Relaxed structures: NiPTe

In NiPTe, a fraction x of the P atoms was replaced by Bi. Every composition used one cell of 12 atoms with 4 of these sites, and the atoms and the lattice relaxed.

NiPTe (P3m1), relaxed in r2SCAN+rVV10 (our DFT code):
{"group": "P3m1", "cell": {"a": 3.641, "c": 4.743}, "sites": [["Ni", "1a", 0, 0, 0.0375], ["P", "1c", "2/3", "1/3", 0.2274], ["Te", "1b", "1/3", "2/3", 0.7422]]}

NiPTe (P3m1), relaxed in rVV10 (our DFT code):
{"group": "P3m1", "cell": {"a": 3.704, "c": 4.913}, "sites": [["Ni", "1a", 0, 0, 0.0397], ["P", "1c", "2/3", "1/3", 0.2236], ["Te", "1b", "1/3", "2/3", 0.7439]]}

NiPTe (P3m1), relaxed in BEEF-vdW (VASP):
{"group": "P3m1", "cell": {"a": 3.704, "c": 4.888}, "sites": [["Ni", "1a", 0, 0, 0.0395], ["P", "1c", "2/3", "1/3", 0.218], ["Te", "1b", "1/3", "2/3", 0.7496]]}

NiPTe (P3m1), relaxed in LDA (SIESTA):
{"group": "P3m1", "cell": {"a": 3.591, "c": 4.662}, "sites": [["Ni", "1a", 0, 0, 0.956], ["P", "1c", "2/3", "1/3", 0.7638], ["Te", "1b", "1/3", "2/3", 0.273]]}

Ni4BiP3Te4 (P3m1), relaxed in rVV10 (our DFT code):
{"group": "P3m1", "cell": {"a": 7.475, "c": 5.236}, "sites": [["Bi", "1c", "2/3", "1/3", 0.2763], ["Ni", "1b", "1/3", "2/3", 0.0605], ["Ni", "3d", 0.3003, 0.1502, 0.0153], ["P", "3d", 0.1627, 0.3254, 0.214], ["Te", "1a", 0, 0, 0.6794], ["Te", "3d", 0.0044, 0.5022, 0.7748]]}

Ni2BiPTe2 (Pm), relaxed in r2SCAN+rVV10 (our DFT code):
{"group": "Pm", "cell": {"a": 5.277, "b": 3.77, "c": 6.497, "beta": 92.26}, "sites": [["Bi", "1a", 0.7266, 0, 0.3337], ["Ni", "1a", 0.9757, 0, 0.9748], ["Ni", "1b", 0.0004, 0.5, 0.5243], ["P", "1b", 0.8128, 0.5, 0.8225], ["Te", "1a", 0.2674, 0, 0.6731], ["Te", "1b", 0.2029, 0.5, 0.1715]]}

Ni2BiPTe2 (Pm), relaxed in rVV10 (our DFT code):
{"group": "Pm", "cell": {"a": 5.401, "b": 3.826, "c": 6.616, "beta": 93.01}, "sites": [["Bi", "1a", 0.7234, 0, 0.33], ["Ni", "1a", 0.9727, 0, 0.9714], ["Ni", "1b", 0.0005, 0.5, 0.5276], ["P", "1b", 0.8113, 0.5, 0.8199], ["Te", "1a", 0.2754, 0, 0.6767], ["Te", "1b", 0.2025, 0.5, 0.1745]]}

Ni2BiPTe2 (Pm), relaxed in BEEF-vdW (VASP):
{"group": "Pm", "cell": {"a": 5.458, "b": 3.842, "c": 6.596, "beta": 92.63}, "sites": [["Bi", "1a", 0.7285, 0, 0.3333], ["Ni", "1a", 0.9748, 0, 0.9724], ["Ni", "1b", 0.0005, 0.5, 0.5267], ["P", "1b", 0.8208, 0.5, 0.8236], ["Te", "1a", 0.265, 0, 0.6721], ["Te", "1b", 0.1962, 0.5, 0.1719]]}

Ni2BiPTe2 (Pm), relaxed in LDA (SIESTA):
{"group": "Pm", "cell": {"a": 5.205, "b": 3.706, "c": 6.356, "beta": 93.84}, "sites": [["Bi", "1a", 0.7214, 0, 0.3278], ["Ni", "1a", 0.9665, 0, 0.9657], ["Ni", "1b", 0.0022, 0.5, 0.5314], ["P", "1b", 0.7914, 0.5, 0.8167], ["Te", "1a", 0.2943, 0, 0.6839], ["Te", "1b", 0.2101, 0.5, 0.1746]]}

Ni4Bi3PTe4 (P3m1), relaxed in rVV10 (our DFT code):
{"group": "P3m1", "cell": {"a": 7.822, "c": 5.454}, "sites": [["Bi", "3d", 0.3309, 0.1654, 0.2646], ["Ni", "1a", 0, 0, 0.9905], ["Ni", "3d", 0.0251, 0.5125, 0.0032], ["P", "1b", "1/3", "2/3", 0.1674], ["Te", "1c", "2/3", "1/3", 0.8013], ["Te", "3d", 0.1646, 0.3292, 0.7553]]}

NiBiTe (P3m1), relaxed in r2SCAN+rVV10 (our DFT code):
{"group": "P3m1", "cell": {"a": 3.912, "c": 5.337}, "sites": [["Bi", "1c", "2/3", "1/3", 0.2501], ["Ni", "1a", 0, 0, 0.9859], ["Te", "1b", "1/3", "2/3", 0.7711]]}

NiBiTe (P3m1), relaxed in rVV10 (our DFT code):
{"group": "P3m1", "cell": {"a": 3.988, "c": 5.436}, "sites": [["Bi", "1c", "2/3", "1/3", 0.2537], ["Ni", "1a", 0, 0, 0.9852], ["Te", "1b", "1/3", "2/3", 0.7681]]}

NiBiTe (P3m1), relaxed in BEEF-vdW (VASP):
{"group": "P3m1", "cell": {"a": 3.996, "c": 5.481}, "sites": [["Bi", "1c", "2/3", "1/3", 0.7527], ["Ni", "1a", 0, 0, 0.0156], ["Te", "1b", "1/3", "2/3", 0.2246]]}

NiBiTe (P3m1), relaxed in LDA (SIESTA):
{"group": "P3m1", "cell": {"a": 3.868, "c": 5.253}, "sites": [["Bi", "1c", "2/3", "1/3", 0.7409], ["Ni", "1a", 0, 0, 0.0142], ["Te", "1b", "1/3", "2/3", 0.2377]]}
